Relaxed structures: Zr7CN6

One point defect at a time was put into Zr7CN6: N vacancy (site 1 of 3); N vacancy (site 2 of 3). The perfect cell has 42 atoms. Its lattice was held, and the atoms relaxed.

A neutral N vacancy (site 1 of 3) in Zr7CN6 (C2/m), 42-atom cell, relaxed in r2SCAN:
41
Lattice="-4.8888 -2.8225 0 4.8888 -2.8225 0 1.6296 0.9408 18.5789" pbc="T T T"
N 0.002 -3.775 1.315
N -1.622 -0.936 1.315
N 1.62 -0.933 1.315
Zr -3.259 -1.881 2.648
Zr -0.001 -1.883 2.65
Zr 3.258 -1.882 2.65
N -1.631 -2.821 3.964
N 1.63 -2.824 3.964
N 0.001 0 3.957
Zr 0 -3.763 5.264
Zr -1.628 -0.94 5.264
Zr 1.63 -0.941 5.264
N -3.259 -1.881 6.572
N 0 -1.882 6.574
N 3.259 -1.882 6.574
Zr -1.631 -2.823 7.961
Zr 1.628 -2.823 7.961
Zr -0.001 0 7.963
C 0.007 -3.767 9.283
C -1.637 -0.945 9.282
C 1.629 -0.933 9.283
Zr -3.258 -1.881 10.633
Zr -0.001 -1.883 10.616
Zr 3.257 -1.882 10.616
N -1.635 -2.82 11.993
N 1.629 -2.828 11.993
N 0.004 0.002 11.991
Zr -0.062 -3.727 13.289
Zr 1.631 -1.013 13.289
Zr -1.567 -0.905 13.291
N 0 -1.882 14.618
N 3.259 -1.881 14.618
Zr -1.574 -2.855 15.96
Zr 1.629 -2.758 15.96
Zr -0.055 -0.032 15.957
N 0.008 -3.768 17.281
N -1.636 -0.945 17.283
N 1.629 -0.931 17.281
Zr -3.26 -1.882 18.559
Zr 0.003 -1.882 18.576
Zr 3.261 -1.88 18.576

A neutral N vacancy (site 1 of 3) in Zr7CN6 (C2/m), 42-atom cell, relaxed in PBEsol:
41
Lattice="-4.8523 -2.8015 0 4.8523 -2.8015 0 1.6174 0.9338 18.435" pbc="T T T"
Zr -1.615 -2.801 0.002
Zr 1.619 -2.799 0.002
N 0.002 -3.747 1.307
N -1.61 -0.929 1.307
N 1.608 -0.927 1.307
Zr -3.235 -1.867 2.627
Zr -0.001 -1.868 2.629
Zr 3.234 -1.868 2.629
N -1.618 -2.801 3.932
N 1.618 -2.803 3.932
N 0.001 0 3.925
Zr 0 -3.736 5.227
Zr -1.616 -0.933 5.227
Zr 1.617 -0.933 5.227
N -3.235 -1.867 6.528
N 0 -1.867 6.529
N 3.235 -1.868 6.529
Zr -1.619 -2.802 7.893
Zr 1.617 -2.803 7.893
Zr 0 0 7.895
C 0.006 -3.739 9.212
C -1.625 -0.938 9.211
C 1.617 -0.926 9.212
Zr -0.001 -1.869 10.536
Zr 3.233 -1.868 10.536
Zr -3.234 -1.867 10.559
N -1.624 -2.798 11.901
N 1.617 -2.809 11.901
N 0.005 0.003 11.898
Zr -0.068 -3.695 13.179
Zr 1.618 -1.013 13.179
Zr -1.549 -0.894 13.181
N 0 -1.868 14.506
N 3.235 -1.867 14.506
Zr -1.554 -2.838 15.842
Zr 1.617 -2.728 15.842
Zr -0.063 -0.036 15.839
N 0.01 -3.741 17.137
N -1.626 -0.939 17.14
N 1.617 -0.922 17.137
Zr -3.235 -1.868 18.413

A neutral N vacancy (site 2 of 3) in Zr7CN6 (C2/m), 42-atom cell, relaxed in r2SCAN:
41
Lattice="-4.8888 -2.8225 0 4.8888 -2.8225 0 1.6296 0.9408 18.5789" pbc="T T T"
Zr -1.629 -2.822 0.005
Zr 1.629 -2.823 0.011
Zr 0 0 0.011
N 0 -3.763 1.312
N -1.629 -0.941 1.312
N 1.63 -0.94 1.307
Zr -3.257 -1.884 2.639
Zr -0.001 -1.882 2.638
Zr 3.258 -1.879 2.639
N -1.628 -2.822 3.961
N 1.629 -2.825 3.966
N 4.886 -2.822 3.966
Zr -0.007 -3.76 5.264
Zr -1.63 -0.949 5.264
Zr 1.635 -0.938 5.266
N -3.254 -1.882 6.564
N -0.008 -1.887 6.564
N 3.262 -1.877 6.564
Zr 1.628 -2.823 7.947
Zr -0.001 -0.001 7.947
Zr -1.63 -2.823 8.001
C 0 -3.764 9.293
C -1.63 -0.941 9.293
C 1.628 -0.942 9.288
Zr 1.555 -4.661 10.602
Zr 3.259 -1.968 10.602
Zr 0.073 -1.839 10.604
N 1.629 -2.823 11.996
N -0.001 0 11.996
Zr 0.062 -3.799 13.327
Zr 3.259 -3.692 13.327
Zr 1.57 -0.975 13.324
N -3.256 -1.883 14.631
N 0 -1.882 14.637
N 3.26 -1.879 14.631
Zr -1.631 -2.823 15.91
Zr 1.634 -2.823 15.94
Zr 4.891 -2.819 15.94
N -0.011 -3.757 17.266
N -1.629 -0.953 17.266
N 1.64 -0.935 17.266

A neutral N vacancy (site 2 of 3) in Zr7CN6 (C2/m), 42-atom cell, relaxed in PBEsol:
41
Lattice="-4.8523 -2.8015 0 4.8523 -2.8015 0 1.6174 0.9338 18.435" pbc="T T T"
Zr -1.618 -2.802 0.004
Zr 1.617 -2.801 0.01
Zr 0 0 0.01
N 0 -3.734 1.304
N -1.617 -0.934 1.304
N 1.618 -0.934 1.3
Zr -3.233 -1.87 2.619
Zr 0 -1.868 2.618
Zr 3.234 -1.865 2.619
N -1.616 -2.801 3.929
N 1.616 -2.803 3.933
N 4.85 -2.802 3.933
Zr -0.006 -3.732 5.226
Zr -1.618 -0.941 5.226
Zr 1.622 -0.931 5.229
N -3.23 -1.868 6.521
N -0.008 -1.872 6.521
N 3.237 -1.863 6.521
Zr -1.617 -2.801 7.928
Zr 1.616 -2.802 7.876
Zr -0.001 -0.001 7.876
C 0 -3.736 9.225
C -1.618 -0.934 9.225
C 1.616 -0.934 9.221
Zr 1.542 -4.625 10.521
Zr 3.235 -1.955 10.521
Zr 0.074 -1.825 10.523
N 1.617 -2.802 11.897
N -0.001 0 11.897
Zr 0.068 -3.775 13.228
Zr 3.235 -3.656 13.228
Zr 1.551 -0.972 13.226
N -3.23 -1.87 14.51
N -0.002 -1.869 14.515
N 3.235 -1.862 14.51
Zr -1.619 -2.802 15.785
Zr 1.621 -2.801 15.821
Zr 4.854 -2.799 15.821
N -0.01 -3.729 17.132
N -1.617 -0.946 17.132
N 1.628 -0.928 17.132
